Relaxed structures: Cd7HgS4Se4

One point defect at a time was put into Cd7HgS4Se4: Se vacancy (site 2 of 4); Cd vacancy (site 2 of 7). The perfect cell has 32 atoms. Its lattice was held, and the atoms relaxed.

Cd7HgS4Se4 (P1), relaxed in LDA (CP2K):
32
Lattice="7.7506 -2.0952 0.0112 0 8.3807 0 0.9529 2.0952 12.802" pbc="T T T"
Cd 3.651 2.095 0.597
Cd 3.651 6.285 0.597
Cd 7.123 0.001 1.146
Cd 7.123 4.191 1.146
S 5.871 2.096 1.786
S 5.871 6.286 1.786
Se 1.7 2.094 2.331
Se 1.7 6.285 2.331
Cd 1.906 4.19 3.862
Cd 1.906 8.38 3.862
Hg 5.488 2.096 4.282
Hg 5.488 6.286 4.282
S 4.202 0 4.925
S 4.202 4.191 4.925
S 7.725 2.095 5.495
S 7.725 6.285 5.495
Cd 7.885 0 6.889
Cd 7.885 4.19 6.889
Cd 3.855 4.191 7.414
Cd 3.855 8.381 7.414
Se 2.461 2.095 8.082
Se 2.461 6.286 8.082
S 6.062 -0.001 8.62
S 6.062 4.19 8.62
Cd 6.235 2.095 10.015
Cd 6.235 6.285 10.015
Cd 2.09 2.096 10.667
Cd 2.09 6.287 10.667
Se 8.468 2.096 11.364
Se 8.468 6.287 11.364
Se 4.398 2.095 11.867
Se 4.398 6.285 11.867

A neutral Se vacancy (site 2 of 4) in Cd7HgS4Se4 (P1), 32-atom cell, relaxed in r2SCAN (our DFT code):
31
Lattice="7.8526 -2.1281 -0.0029 0 8.5125 0 0.9418 2.1281 13.0041" pbc="T T T"
Cd 3.725 6.36 0.533
Cd 3.725 2.15 0.601
Cd 7.282 0.072 1.051
Cd 7.297 4.183 1.091
S 6.034 6.381 1.705
S 5.95 2.129 1.892
Se 1.757 2.149 2.405
Se 1.791 6.36 2.381
Cd 1.918 8.498 3.935
Cd 1.981 4.266 4.002
Hg 5.458 6.444 4.18
Hg 5.398 2.05 4.449
S 4.157 -0.088 5.213
S 4.258 4.335 5.242
S 7.782 6.436 5.548
S 7.81 2.091 5.606
Cd 7.28 4.278 6.68
Cd 7.992 -0.021 7.105
Cd 3.633 4.721 7.839
Cd 3.71 8.091 7.825
Se 2.579 2.126 8.167
S 6.039 4.3 8.824
S 6.1 8.463 8.806
Cd 2.424 6.363 10.149
Cd 6.335 2.111 10.175
Cd 6.493 6.395 10.276
Cd 2.093 2.152 10.786
Se 0.854 4.411 11.392
Se 0.976 8.357 11.455
Se 4.474 6.362 11.986
Se 4.462 2.147 12.054

A neutral Se vacancy (site 2 of 4) in Cd7HgS4Se4 (P1), 32-atom cell, relaxed in PBEsol (our DFT code):
31
Lattice="7.7851 -2.1082 0 0.0002 8.4339 -0.0004 0.9384 2.1079 12.8902" pbc="T T T"
Cd 3.698 6.303 0.53
Cd 3.696 2.129 0.598
Cd 7.212 0.071 1.045
Cd 7.227 4.148 1.083
S 5.978 6.323 1.698
S 5.896 2.111 1.883
Se 1.738 2.126 2.379
Se 1.773 6.302 2.354
Cd 1.908 8.418 3.904
Cd 1.956 4.227 3.962
Hg 5.413 6.376 4.163
Hg 5.355 2.044 4.419
S 4.123 -0.083 5.172
S 4.209 4.294 5.196
S 7.712 6.378 5.497
S 7.737 2.066 5.557
Cd 7.249 4.238 6.639
Cd 7.925 -0.023 7.049
Cd 3.612 4.674 7.766
Cd 3.682 8.009 7.755
Se 2.562 2.106 8.092
S 6.049 8.383 8.733
S 5.989 4.259 8.751
Cd 2.421 6.307 10.046
Cd 6.287 2.09 10.089
Cd 6.448 6.335 10.189
Cd 2.07 2.135 10.689
Se 0.855 4.384 11.288
Se 0.981 8.271 11.352
Se 4.422 2.127 11.944
Se 4.438 6.301 11.878

A neutral Se vacancy (site 2 of 4) in Cd7HgS4Se4 (P1), 32-atom cell, relaxed in LDA (CP2K):
31
Lattice="7.7506 -2.0952 0.0112 0 8.3807 0 0.9529 2.0952 12.802" pbc="T T T"
Cd 3.679 6.26 0.522
Cd 3.683 2.118 0.598
Cd 7.184 0.075 1.043
Cd 7.202 4.118 1.091
S 5.95 6.283 1.688
S 5.865 2.098 1.894
Se 1.767 6.266 2.334
Se 1.728 2.111 2.356
Cd 1.955 4.199 3.921
Cd 1.923 8.366 3.873
Hg 5.414 6.328 4.148
Hg 5.346 2.046 4.43
S 4.123 -0.087 5.144
S 4.189 4.273 5.16
S 7.714 2.048 5.531
S 7.69 6.341 5.464
Cd 7.291 4.212 6.64
Cd 7.909 -0.027 7.027
Cd 3.593 4.661 7.713
Cd 3.656 7.926 7.709
Se 2.572 2.09 8.032
S 5.959 4.24 8.701
S 6.016 8.324 8.68
Cd 6.263 2.076 10.029
Cd 2.415 6.268 9.962
Cd 6.437 6.296 10.145
Cd 2.073 2.126 10.613
Se 0.859 4.363 11.197
Se 0.997 8.218 11.273
Se 4.414 6.259 11.792
Se 4.406 2.118 11.867

A neutral Cd vacancy (site 2 of 7) in Cd7HgS4Se4 (P1), 32-atom cell, relaxed in r2SCAN (our DFT code):
31
Lattice="7.8526 -2.1281 -0.0029 0 8.5125 0 0.9418 2.1281 13.0041" pbc="T T T"
Cd 3.689 2.13 0.616
Cd 3.7 6.378 0.609
Cd 7.195 4.25 1.148
Cd 7.183 0.006 1.153
S 5.928 2.132 1.839
S 5.939 6.379 1.826
Se 1.704 2.123 2.377
Se 1.715 6.386 2.37
Cd 1.845 4.259 3.977
Cd 1.876 8.505 3.99
Hg 5.659 6.36 4.445
Hg 5.656 2.14 4.467
S 4.247 -0.005 4.998
S 4.215 4.255 4.978
S 7.844 6.353 5.646
S 7.84 2.178 5.659
Cd 7.951 0.005 6.933
Cd 3.937 4.323 7.538
Cd 3.869 8.437 7.54
Se 2.348 6.36 8.088
Se 2.501 2.135 8.182
S 6.174 4.271 8.67
S 6.124 0.002 8.755
Cd 6.283 2.204 10.083
Cd 6.315 6.326 10.093
Cd 2.136 6.376 10.693
Cd 2.086 2.14 10.8
Se 8.555 2.15 11.519
Se 8.58 6.365 11.517
Se 4.441 2.129 12.04
Se 4.448 6.381 12.027

A neutral Cd vacancy (site 2 of 7) in Cd7HgS4Se4 (P1), 32-atom cell, relaxed in PBEsol (our DFT code):
31
Lattice="7.7851 -2.1082 0 0.0002 8.4339 -0.0004 0.9384 2.1079 12.8902" pbc="T T T"
Cd 3.662 2.109 0.614
Cd 3.672 6.32 0.603
Cd 7.128 0.006 1.143
Cd 7.14 4.209 1.144
S 5.881 2.111 1.831
S 5.892 6.32 1.815
Se 1.693 2.105 2.363
Se 1.707 6.324 2.357
Cd 1.834 4.217 3.962
Cd 1.857 8.429 3.967
Hg 5.604 2.115 4.427
Hg 5.603 6.307 4.403
S 4.185 4.216 4.948
S 4.21 -0.005 4.961
S 7.771 2.176 5.629
S 7.773 6.274 5.612
Cd 7.884 0.003 6.859
Cd 3.904 4.301 7.491
Cd 3.834 8.347 7.484
Se 2.282 6.303 7.988
Se 2.479 2.118 8.105
S 6.142 4.236 8.578
S 6.074 -0.004 8.676
Cd 6.233 2.185 9.982
Cd 6.272 6.263 10.008
Cd 2.132 6.315 10.579
Cd 2.073 2.121 10.702
Se 8.483 2.134 11.415
Se 8.517 6.302 11.421
Se 4.413 2.111 11.929
Se 4.416 6.319 11.92

A neutral Cd vacancy (site 2 of 7) in Cd7HgS4Se4 (P1), 32-atom cell, relaxed in LDA (CP2K):
31
Lattice="7.7506 -2.0952 0.0112 0 8.3807 0 0.9529 2.0952 12.802" pbc="T T T"
Cd 3.637 2.098 0.625
Cd 3.659 6.276 0.589
Cd 7.107 0.007 1.146
Cd 7.122 4.18 1.144
S 5.853 2.098 1.84
S 5.866 6.278 1.816
Se 1.706 6.285 2.338
Se 1.68 2.093 2.366
Cd 1.82 4.2 3.947
Cd 1.852 8.368 3.951
Hg 5.592 2.105 4.418
Hg 5.596 6.262 4.386
S 4.209 -0.009 4.93
S 4.173 4.191 4.917
S 7.738 2.21 5.638
S 7.742 6.197 5.618
Cd 7.864 0.007 6.816
Cd 3.814 8.279 7.448
Cd 3.897 4.285 7.456
Se 2.239 6.255 7.912
Se 2.479 2.106 8.045
S 6.168 4.212 8.474
S 6.056 -0.003 8.625
Cd 6.223 2.186 9.917
Cd 6.271 6.212 9.942
Cd 2.141 6.273 10.497
Cd 2.078 2.11 10.628
Se 8.459 2.124 11.343
Se 8.499 6.259 11.348
Se 4.406 2.105 11.848
Se 4.412 6.271 11.83
